Relaxed structures: Ti2CrN3

In Ti2CrN3, a fraction x of the Cr atoms was replaced by Mo. Every composition used one cell of 12 atoms with 2 of these sites, and the atoms and the lattice relaxed.

Ti2MoN3 (Immm), relaxed in PBEsol:
{"group": "Immm", "cell": {"a": 2.961, "b": 4.228, "c": 9.067}, "sites": [["Mo", "2a", 0, 0, 0], ["N", "2d", 0, 0.5, 0], ["N", "4j", 0, 0.5, 0.3246], ["Ti", "4i", 0, 0, 0.3408]]}
